Hexagonal HfNiCd from first principles

The starting structure is that of HfCoSn (P-62c), with Co replaced by Ni, and Sn replaced by Cd.

Method
VASP relaxed the atoms and the lattice in PBE, with PBE PAW potentials (Ni_pv, Cd, Hf_pv), a 520 eV cutoff, Gaussian smearing of 0.1 eV and 4×4×4 k-points along the computed cell's own vectors. The spins are collinear and spin–orbit coupling is left out, so no moment has an orbital part. An atom's moment is the part within a sphere round it, so the atoms' moments needn't add up to the cell's.

Computing times, on virtual CPUs of a shared server
Method | k-points | Work | Runs | Total CPU time
PBE (VASP) | 4×4×4 | 1 cell of 18 atoms, relaxed | 4 | 2.3 h
A total includes any relaxation, mostly from another method's geometry, and further runs for band edges, spin states, other properties or references, whose cells and meshes can differ.

The PBE formation energy is against the pure elements, each relaxed by the same method, and has no fitted corrections. In a test on known compounds, such values lay typically 0.05 eV per atom from measured enthalpies, and over 0.18 in one case of ten. It doesn't show whether the crystal is stable against other compounds.

Structure
The crystal is hexagonal, P-62m (No. 189), with a = 7.276 Å, c = 3.399 Å. These and the sites are of the conventional cell, and the computed one has 18 atoms.

Element | Site | Position | Spin moment in PBE (μB)
Ni | 2c | 1/3, 2/3, 0 | 0.00
Ni | 1b | 0, 0, 1/2 | 0.00
Cd | 3f | 0, 0.7327, 0 | 0.00
Hf | 3g | 0, 0.4010, 1/2 | 0.00

Results
Property | Method and value
Net spin moment of the 18-atom cell | PBE gives 0.00 μB
Formation energy | PBE gives −0.194 eV/atom
Volume | PBE gives 17.32 Å³ per atom

In PBE the state given has no atom with a moment of 0.1 μB or more, and no gap or one of under 0.1 eV. Its spins started with sizes of 1.5 μB on Ni. The crystal was first relaxed from a start with parallel spins, and two other patterns of signs were then tried at that geometry. Both ended with much the same moments as the first. An order that wasn't tried may lie lower. The relaxation kept the symmetry of the atoms and their starting spins. Any distortions of under 0.02 Å were then averaged out. The crystal started in the space group P-62c and ended in P-62m.